Relaxed structures: YSc5N6

In YSc5N6, one Sc atom in 15 (site 3 of 3) was replaced by Mn or Zr. All runs used one cell of 36 atoms, in which the atoms and the lattice relaxed.

YSc5N6 (C2/m), relaxed in PBE (Quantum ESPRESSO):
{"group": "C2/m", "cell": {"a": 10.742, "b": 3.239, "c": 9.175, "beta": 115.16}, "sites": [["N", "4i", 0.002, 0.5, 0.7587], ["N", "4i", 0.1669, 0, 0.0821], ["N", "4i", 0.1762, 0, 0.5907], ["Sc", "2b", 0, 0.5, 0], ["Sc", "4i", 0.1665, 0, 0.3274], ["Sc", "4i", 0.1681, 0, 0.8388], ["Y", "2d", 0, 0.5, 0.5]]}

Mn substituting for Sc (site 3 of 3) in YSc5N6 (C2/m), 1 in 15, spin-polarized, relaxed in PBE (Quantum ESPRESSO):
{"group": "C2/m", "cell": {"a": 10.676, "b": 9.67, "c": 9.107, "beta": 115.06}, "sites": [["Mn", "2b", 0, 0.5, 0], ["N", "4i", 0.0034, 0.5, 0.7678], ["N", "4i", 0.1681, 0, 0.0821], ["N", "4i", 0.1776, 0, 0.5915], ["N", "8j", 0.0029, 0.168, 0.7597], ["N", "8j", 0.1602, 0.3398, 0.0789], ["N", "8j", 0.176, 0.3336, 0.5919], ["Sc", "4g", 0, 0.1683, 0], ["Sc", "4i", 0.1659, 0, 0.3268], ["Sc", "4i", 0.1706, 0, 0.8397], ["Sc", "8j", 0.1656, 0.3338, 0.3257], ["Sc", "8j", 0.1665, 0.3349, 0.839], ["Y", "2d", 0, 0.5, 0.5], ["Y", "4h", 0, 0.1664, 0.5]]}

Zr substituting for Sc (site 3 of 3) in YSc5N6 (C2/m), 1 in 15, relaxed in PBE (Quantum ESPRESSO):
{"group": "C2/m", "cell": {"a": 10.747, "b": 9.719, "c": 9.173, "beta": 115.17}, "sites": [["N", "4i", 0.0023, 0.5, 0.7597], ["N", "4i", 0.1666, 0, 0.0822], ["N", "4i", 0.1765, 0, 0.5901], ["N", "8j", 0.0026, 0.1666, 0.7588], ["N", "8j", 0.1651, 0.335, 0.0812], ["N", "8j", 0.1762, 0.3332, 0.5907], ["Sc", "4g", 0, 0.165, 0], ["Sc", "4i", 0.1659, 0, 0.3278], ["Sc", "4i", 0.1662, 0, 0.8376], ["Sc", "8j", 0.1672, 0.3326, 0.3302], ["Sc", "8j", 0.1691, 0.3325, 0.8373], ["Y", "2d", 0, 0.5, 0.5], ["Y", "4h", 0, 0.1662, 0.5], ["Zr", "2b", 0, 0.5, 0]]}
